Relaxed structures: W4SSe7

One point defect at a time was put into W4SSe7: W vacancy (site 3 of 4); S-on-W antisite (site 4 of 4); H interstitial. The perfect cell has 36 atoms. Its lattice was held, and the atoms relaxed.

A neutral W vacancy (site 3 of 4) in W4SSe7 (P3m1), 36-atom cell, spin-polarized, relaxed in PBE+D3(BJ) (VASP):
{"group": "P31m", "cell": {"a": 5.654, "c": 25.422}, "sites": [["S", "3c", 0, 0.6602, 0.06], ["Se", "1a", 0, 0, 0.3073], ["Se", "1a", 0, 0, 0.4406], ["Se", "1a", 0, 0, 0.8125], ["Se", "1a", 0, 0, 0.9456], ["Se", "2b", "1/3", "2/3", 0.3075], ["Se", "2b", "1/3", "2/3", 0.4407], ["Se", "2b", "1/3", "2/3", 0.8124], ["Se", "2b", "1/3", "2/3", 0.9457], ["Se", "3c", 0, 0.6589, 0.1848], ["Se", "3c", 0, 0.6667, 0.6929], ["Se", "3c", 0, 0.6667, 0.5597], ["W", "1a", 0, 0, 0.6263], ["W", "2b", "1/3", "2/3", 0.1149], ["W", "2b", "1/3", "2/3", 0.6263], ["W", "3c", 0, 0.6663, 0.8791], ["W", "3c", 0, 0.6665, 0.3741]]}

A neutral S-on-W antisite (site 4 of 4) in W4SSe7 (P3m1), 36-atom cell, spin-polarized, relaxed in PBE+D3(BJ) (VASP):
36
Lattice="4.8961 -2.8268 0 0 -5.6535 0 0 0 -25.4223" pbc="T T T"
Se 1.601 -4.72 -23.997
Se 4.865 -4.72 -23.997
Se 3.233 -1.893 -23.997
W 4.865 -6.605 -22.304
W 3.233 -3.778 -22.304
W 1.601 -0.951 -22.304
Se 1.601 -4.72 -20.612
Se 4.865 -4.72 -20.612
Se 3.233 -1.893 -20.612
Se 4.868 -6.603 -17.577
Se 3.236 -3.776 -17.578
Se 1.604 -0.95 -17.578
W 1.605 -4.719 -15.883
W 4.868 -4.717 -15.883
W 3.234 -1.893 -15.882
Se 4.868 -6.603 -14.194
Se 3.235 -3.774 -14.189
Se 1.605 -0.951 -14.189
Se 1.655 -4.819 -11.201
Se 4.807 -4.623 -11.201
Se 3.247 -1.885 -11.226
W 3.199 -3.691 -9.491
S 0.679 -3.368 -9.499
W 1.659 -1.024 -9.491
Se 1.651 -4.819 -7.784
Se 4.805 -4.628 -7.784
Se 3.234 -1.892 -7.74
Se 4.864 -6.605 -4.773
Se 3.231 -3.777 -4.776
Se 1.601 -0.953 -4.776
W 1.6 -4.721 -3.069
W 4.864 -4.72 -3.069
W 3.231 -1.894 -3.071
S 4.864 -6.605 -1.547
S 3.232 -3.778 -1.546
S 1.6 -0.952 -1.546

A neutral H interstitial in W4SSe7 (P3m1), 36-atom cell, relaxed in PBE+D3(BJ) (VASP):
{"group": "P31m", "cell": {"a": 5.654, "c": 25.422}, "sites": [["H", "1a", 0, 0, 0.3738], ["S", "3c", 0, 0.3332, 0.0605], ["Se", "3c", 0, 0.3331, 0.1875], ["Se", "3c", 0, 0.3332, 0.6925], ["Se", "3c", 0, 0.3332, 0.5593], ["Se", "3c", 0, 0.6667, 0.811], ["Se", "3c", 0, 0.6667, 0.9442], ["Se", "3c", 0, 0.6672, 0.4421], ["Se", "3c", 0, 0.6673, 0.3053], ["W", "3c", 0, 0.3333, 0.8776], ["W", "3c", 0, 0.3403, 0.3737], ["W", "3c", 0, 0.6665, 0.1204], ["W", "3c", 0, 0.6666, 0.6259]]}
